Relaxed structures: CoIrNi2Si8

A uniaxial stress strained CoIrNi2Si8 along [0001]. Positive strain is tensile. The atoms and the rest of the lattice relaxed, so that the only stress is the imposed one.

CoIrNi2Si8 (R-3m), -2% uniaxial strain along [0001], relaxed in PBEsol:
{"group": "R-3m", "cell": {"a": 3.861, "c": 37.065}, "sites": [["Co", "3a", 0, 0, 0], ["Ir", "3b", 0, 0, 0.5], ["Ni", "6c", 0, 0, 0.2527], ["Si", "6c", 0, 0, 0.0605], ["Si", "6c", 0, 0, 0.1908], ["Si", "6c", 0, 0, 0.3152], ["Si", "6c", 0, 0, 0.4342]]}

CoIrNi2Si8 (R-3m), -1% uniaxial strain along [0001], relaxed in PBEsol:
{"group": "R-3m", "cell": {"a": 3.85, "c": 37.444}, "sites": [["Co", "3a", 0, 0, 0], ["Ir", "3b", 0, 0, 0.5], ["Ni", "6c", 0, 0, 0.2527], ["Si", "6c", 0, 0, 0.0602], ["Si", "6c", 0, 0, 0.1911], ["Si", "6c", 0, 0, 0.315], ["Si", "6c", 0, 0, 0.4344]]}

CoIrNi2Si8 (R-3m), +1% uniaxial strain along [0001], relaxed in PBEsol:
{"group": "R-3m", "cell": {"a": 3.828, "c": 38.2}, "sites": [["Co", "3b", 0, 0, 0.5], ["Ir", "3a", 0, 0, 0], ["Ni", "6c", 0, 0, 0.2474], ["Si", "6c", 0, 0, 0.0652], ["Si", "6c", 0, 0, 0.1855], ["Si", "6c", 0, 0, 0.3083], ["Si", "6c", 0, 0, 0.4403]]}

CoIrNi2Si8 (R-3m), +2% uniaxial strain along [0001], relaxed in PBEsol:
{"group": "R-3m", "cell": {"a": 3.816, "c": 38.578}, "sites": [["Co", "3b", 0, 0, 0.5], ["Ir", "3a", 0, 0, 0], ["Ni", "6c", 0, 0, 0.2474], ["Si", "6c", 0, 0, 0.065], ["Si", "6c", 0, 0, 0.1858], ["Si", "6c", 0, 0, 0.308], ["Si", "6c", 0, 0, 0.4406]]}

CoIrNi2Si8 (R-3m), +2% uniaxial strain along [0001], other dimensions held, relaxed in PBEsol:
{"group": "R-3m", "cell": {"a": 3.839, "c": 38.578}, "sites": [["Co", "3a", 0, 0, 0], ["Ir", "3b", 0, 0, 0.5], ["Ni", "6c", 0, 0, 0.2525], ["Si", "6c", 0, 0, 0.0595], ["Si", "6c", 0, 0, 0.1917], ["Si", "6c", 0, 0, 0.3143], ["Si", "6c", 0, 0, 0.435]]}
